Relaxed structures: ErAu2Sn

In ErAu2Sn, a fraction x of the Au atoms was replaced by Ru. Every composition used one cell of 8 atoms with 4 of these sites, and the atoms and the lattice relaxed.

ErAu2Sn (I4/mmm), spin-polarized, relaxed in PBEsol:
{"group": "I4/mmm", "cell": {"a": 4.884, "c": 6.95}, "sites": [["Au", "4d", 0, 0.5, 0.25], ["Er", "2a", 0, 0, 0], ["Sn", "2b", 0, 0, 0.5]]}

ErAu2Sn (I4/mmm), spin-polarized, relaxed in r2SCAN:
{"group": "I4/mmm", "cell": {"a": 4.937, "c": 6.962}, "sites": [["Au", "4d", 0, 0.5, 0.25], ["Er", "2a", 0, 0, 0], ["Sn", "2b", 0, 0, 0.5]]}

ErAu2Sn (I4/mmm), spin-polarized, relaxed in HSE06:
{"group": "I4/mmm", "cell": {"a": 4.913, "c": 7.018}, "sites": [["Au", "4d", 0, 0.5, 0.25], ["Er", "2a", 0, 0, 0], ["Sn", "2b", 0, 0, 0.5]]}

ErAu2Sn (I4/mmm), spin-polarized, relaxed in HSE12s:
{"group": "I4/mmm", "cell": {"a": 4.916, "c": 7.024}, "sites": [["Au", "4d", 0, 0.5, 0.25], ["Er", "2a", 0, 0, 0], ["Sn", "2b", 0, 0, 0.5]]}

Er2RuAu3Sn2 (P-4m2), spin-polarized, unstable to distortion according to a learned potential, relaxed in r2SCAN (doubtful: the cells may differ in a second way, such as a distortion that only some of them made, so their differences needn't come from the stated change):
{"group": "P-4m2", "cell": {"a": 4.544, "c": 8.013}, "sites": [["Au", "1a", 0, 0, 0], ["Au", "1b", 0.5, 0.5, 0], ["Au", "1d", 0, 0, 0.5], ["Er", "2g", 0, 0.5, 0.2389], ["Ru", "1c", 0.5, 0.5, 0.5], ["Sn", "2g", 0, 0.5, 0.7055]]}

Er2RuAu3Sn2 (P-4m2), spin-polarized, unstable to distortion according to a learned potential, relaxed in HSE06 (doubtful):
{"group": "P-4m2", "cell": {"a": 4.583, "c": 7.801}, "sites": [["Au", "1a", 0, 0, 0], ["Au", "1b", 0.5, 0.5, 0], ["Au", "1d", 0, 0, 0.5], ["Er", "2g", 0, 0.5, 0.243], ["Ru", "1c", 0.5, 0.5, 0.5], ["Sn", "2g", 0, 0.5, 0.7155]]}

ErRuAuSn (I-4m2), spin-polarized, relaxed in PBEsol (doubtful: the cells may differ in a second way, such as a distortion that only some of them made, so their differences needn't come from the stated change):
{"group": "I-4m2", "cell": {"a": 4.896, "c": 6.238}, "sites": [["Au", "2d", 0, 0.5, 0.75], ["Er", "2a", 0, 0, 0], ["Ru", "2c", 0, 0.5, 0.25], ["Sn", "2b", 0, 0, 0.5]]}

ErRuAuSn (I-4m2), spin-polarized, relaxed in r2SCAN (doubtful: the cells may differ in a second way, such as a distortion that only some of them made, so their differences needn't come from the stated change):
{"group": "I-4m2", "cell": {"a": 4.945, "c": 6.24}, "sites": [["Au", "2d", 0, 0.5, 0.75], ["Er", "2a", 0, 0, 0], ["Ru", "2c", 0, 0.5, 0.25], ["Sn", "2b", 0, 0, 0.5]]}

ErRuAuSn (I-4m2), spin-polarized, relaxed in HSE06 (doubtful: the cells may differ in a second way, such as a distortion that only some of them made, so their differences needn't come from the stated change):
{"group": "I-4m2", "cell": {"a": 4.944, "c": 6.231}, "sites": [["Au", "2d", 0, 0.5, 0.75], ["Er", "2a", 0, 0, 0], ["Ru", "2c", 0, 0.5, 0.25], ["Sn", "2b", 0, 0, 0.5]]}

ErRuAuSn (I-4m2), spin-polarized, relaxed in HSE12s (doubtful: the cells may differ in a second way, such as a distortion that only some of them made, so their differences needn't come from the stated change):
{"group": "I-4m2", "cell": {"a": 4.942, "c": 6.24}, "sites": [["Au", "2d", 0, 0.5, 0.75], ["Er", "2a", 0, 0, 0], ["Ru", "2c", 0, 0.5, 0.25], ["Sn", "2b", 0, 0, 0.5]]}

Er2Ru3AuSn2 (P-4m2), spin-polarized, relaxed in r2SCAN:
{"group": "P-4m2", "cell": {"a": 4.637, "c": 6.751}, "sites": [["Au", "1b", 0.5, 0.5, 0], ["Er", "2g", 0, 0.5, 0.2528], ["Ru", "1a", 0, 0, 0], ["Ru", "1c", 0.5, 0.5, 0.5], ["Ru", "1d", 0, 0, 0.5], ["Sn", "2g", 0, 0.5, 0.7306]]}

ErRu2Sn (I4/mmm), spin-polarized, relaxed in PBEsol:
{"group": "I4/mmm", "cell": {"a": 4.578, "c": 6.477}, "sites": [["Er", "2a", 0, 0, 0], ["Ru", "4d", 0, 0.5, 0.25], ["Sn", "2b", 0, 0, 0.5]]}

ErRu2Sn (I4/mmm), spin-polarized, relaxed in r2SCAN:
{"group": "I4/mmm", "cell": {"a": 4.615, "c": 6.526}, "sites": [["Er", "2a", 0, 0, 0], ["Ru", "4d", 0, 0.5, 0.25], ["Sn", "2b", 0, 0, 0.5]]}

ErRu2Sn (I4/mmm), spin-polarized, relaxed in HSE06:
{"group": "I4/mmm", "cell": {"a": 4.613, "c": 6.522}, "sites": [["Er", "2a", 0, 0, 0], ["Ru", "4d", 0, 0.5, 0.25], ["Sn", "2b", 0, 0, 0.5]]}

ErRu2Sn (started in I4/mmm), spin-polarized, relaxed in HSE12s:
{"group": "Fm-3m", "cell": {"a": 6.518}, "sites": [["Er", "4a", 0, 0, 0], ["Ru", "8c", 0.25, 0.25, 0.25], ["Sn", "4b", 0, 0, 0.5]]}
